Crystal record: Ba2ScSbS6 (Fm-3m)

This crystal was modelled from Ba2BiSbS6 (Fm-3m; itself made from Ba2BiSbO6 by substitution) by replacing Bi by Sc.

VASP relaxed the cell in LDA, with PBE PAW potentials (S, Sc_sv, Sb, Ba_sv), a 450 eV cutoff, Gaussian smearing of 0.1 eV. A copy was also relaxed with the machine-learned potential PET-OMat-S.

Computing times, on virtual CPUs of a shared server
Method | k-points | One run
LDA (VASP) | 6×6×6 | 5.1 min on 1 CPU
PET-OMat-S | n/a | under 1 s on 1 CPU
One run is the wall time to compute the 10-atom cell from scratch, at fixed geometry with those k-points, plus any analysis of its bands, orbitals and charges, which differs between methods.

A machine-learned potential finds that this structure, once disturbed, distorts and gains at least 50 meV per atom. The density of states is a broadened average over interpolated bands, and can be 20% or more from the value at the Fermi level itself. The formation energy's elemental references include the S8 molecule.

Cubic, Fm-3m (No. 225), with a = 9.830 Å
S 24e (0, 0, 0.249)
Sb 4a (0, 0, 0)
Ba 8c (1/4, 1/4, 1/4)
Sc 4b (0, 0, 1/2)

At 0 K, PET-OMat-S finds it unstable, with imaginary vibration at the zone centre (down to 102i cm⁻¹).

Property | LDA | PET-OMat-S
Formation energy (eV/atom) | −1.420 | −1.271
Volume per atom (Å³) | 23.75 | 25.43
Bulk modulus (GPa) | n/a | 58
Density of states at E_F (states/eV per atom) | 0.26 | n/a

It has no band gap in LDA, and the states at the Fermi level are mainly S p.